Relaxed structures: ZnS

In ZnS, one Zn atom in 18 (site 2 of 3) was replaced by Mg, Al or Ag. All runs used one cell of 36 atoms, in which the atoms and the lattice relaxed.

Mg substituting for Zn (site 2 of 3) in ZnS (P63mc), 1 in 18, relaxed in r2SCAN (VASP):
{"group": "P31m", "cell": {"a": 6.612, "c": 18.731}, "sites": [["Mg", "1a", 0, 0, 0.6656], ["S", "1a", 0, 0, 0.4587], ["S", "1a", 0, 0, 0.7952], ["S", "2b", "1/3", "2/3", 0.4562], ["S", "2b", "1/3", "2/3", 0.7921], ["S", "3c", 0, 0.3336, 0.1257], ["S", "3c", 0, 0.3445, 0.6231], ["S", "3c", 0, 0.666, 0.9592], ["S", "3c", 0, 0.6677, 0.2915], ["Zn", "1a", 0, 0, 0.3342], ["Zn", "2b", "1/3", "2/3", 0.3317], ["Zn", "2b", "1/3", "2/3", 0.6672], ["Zn", "3c", 0, 0.333, 0.0009], ["Zn", "3c", 0, 0.3364, 0.4984], ["Zn", "3c", 0, 0.6656, 0.8346], ["Zn", "3c", 0, 0.6672, 0.1672]]}

Mg substituting for Zn (site 2 of 3) in ZnS (P63mc), 1 in 18, relaxed in PBEsol (VASP):
{"group": "P31m", "cell": {"a": 6.58, "c": 18.634}, "sites": [["Mg", "1a", 0, 0, 0.666], ["S", "1a", 0, 0, 0.4586], ["S", "1a", 0, 0, 0.7961], ["S", "2b", "1/3", "2/3", 0.4563], ["S", "2b", "1/3", "2/3", 0.7921], ["S", "3c", 0, 0.3335, 0.1256], ["S", "3c", 0, 0.3458, 0.6231], ["S", "3c", 0, 0.6658, 0.9594], ["S", "3c", 0, 0.6674, 0.2913], ["Zn", "1a", 0, 0, 0.3336], ["Zn", "2b", "1/3", "2/3", 0.3319], ["Zn", "2b", "1/3", "2/3", 0.6672], ["Zn", "3c", 0, 0.3328, 0.0008], ["Zn", "3c", 0, 0.3362, 0.4985], ["Zn", "3c", 0, 0.665, 0.8348], ["Zn", "3c", 0, 0.667, 0.1668]]}

Al substituting for Zn (site 2 of 3) in ZnS (P63mc), 1 in 18, relaxed in r2SCAN (VASP):
{"group": "P31m", "cell": {"a": 6.625, "c": 18.699}, "sites": [["Al", "1a", 0, 0, 0.3341], ["S", "1a", 0, 0, 0.2117], ["S", "1a", 0, 0, 0.5429], ["S", "2b", "1/3", "2/3", 0.2079], ["S", "2b", "1/3", "2/3", 0.5407], ["S", "3c", 0, 0.3319, 0.0418], ["S", "3c", 0, 0.3339, 0.708], ["S", "3c", 0, 0.6667, 0.8745], ["S", "3c", 0, 0.6757, 0.3741], ["Zn", "1a", 0, 0, 0.6686], ["Zn", "2b", "1/3", "2/3", 0.3321], ["Zn", "2b", "1/3", "2/3", 0.667], ["Zn", "3c", 0, 0.3337, 0.8332], ["Zn", "3c", 0, 0.3366, 0.1659], ["Zn", "3c", 0, 0.6656, 0.9994], ["Zn", "3c", 0, 0.6687, 0.5021]]}

Al substituting for Zn (site 2 of 3) in ZnS (P63mc), 1 in 18, relaxed in PBEsol (VASP):
{"group": "P31m", "cell": {"a": 6.592, "c": 18.638}, "sites": [["Al", "1a", 0, 0, 0.6664], ["S", "1a", 0, 0, 0.4568], ["S", "1a", 0, 0, 0.7894], ["S", "2b", "1/3", "2/3", 0.4589], ["S", "2b", "1/3", "2/3", 0.7923], ["S", "3c", 0, 0.3271, 0.6254], ["S", "3c", 0, 0.3332, 0.1255], ["S", "3c", 0, 0.666, 0.2918], ["S", "3c", 0, 0.6679, 0.9585], ["Zn", "1a", 0, 0, 0.3311], ["Zn", "2b", "1/3", "2/3", 0.3328], ["Zn", "2b", "1/3", "2/3", 0.6684], ["Zn", "3c", 0, 0.3314, 0.4975], ["Zn", "3c", 0, 0.3343, 0.0007], ["Zn", "3c", 0, 0.6633, 0.8345], ["Zn", "3c", 0, 0.6664, 0.1667]]}

Ag substituting for Zn (site 2 of 3) in ZnS (P63mc), 1 in 18, spin-polarized, relaxed in r2SCAN (VASP):
{"group": "P31m", "cell": {"a": 6.603, "c": 18.779}, "sites": [["Ag", "1a", 0, 0, 0.3339], ["S", "1a", 0, 0, 0.2013], ["S", "1a", 0, 0, 0.5413], ["S", "2b", "1/3", "2/3", 0.2079], ["S", "2b", "1/3", "2/3", 0.5448], ["S", "3c", 0, 0.3321, 0.7088], ["S", "3c", 0, 0.335, 0.0402], ["S", "3c", 0, 0.6484, 0.3782], ["S", "3c", 0, 0.6665, 0.8742], ["Zn", "1a", 0, 0, 0.6658], ["Zn", "2b", "1/3", "2/3", 0.3322], ["Zn", "2b", "1/3", "2/3", 0.6687], ["Zn", "3c", 0, 0.3329, 0.8329], ["Zn", "3c", 0, 0.3333, 0.1651], ["Zn", "3c", 0, 0.6629, 0.5017], ["Zn", "3c", 0, 0.6676, 0.999]]}

Ag substituting for Zn (site 2 of 3) in ZnS (P63mc), 1 in 18, spin-polarized, relaxed in PBEsol (VASP):
{"group": "P31m", "cell": {"a": 6.567, "c": 18.672}, "sites": [["Ag", "1a", 0, 0, 0.6666], ["S", "1a", 0, 0, 0.4586], ["S", "1a", 0, 0, 0.7981], ["S", "2b", "1/3", "2/3", 0.4556], ["S", "2b", "1/3", "2/3", 0.792], ["S", "3c", 0, 0.3335, 0.1256], ["S", "3c", 0, 0.349, 0.6223], ["S", "3c", 0, 0.665, 0.9597], ["S", "3c", 0, 0.6678, 0.2911], ["Zn", "1a", 0, 0, 0.3341], ["Zn", "2b", "1/3", "2/3", 0.3316], ["Zn", "2b", "1/3", "2/3", 0.6675], ["Zn", "3c", 0, 0.3322, 0.0009], ["Zn", "3c", 0, 0.3368, 0.4987], ["Zn", "3c", 0, 0.6667, 0.8349], ["Zn", "3c", 0, 0.6672, 0.1668]]}
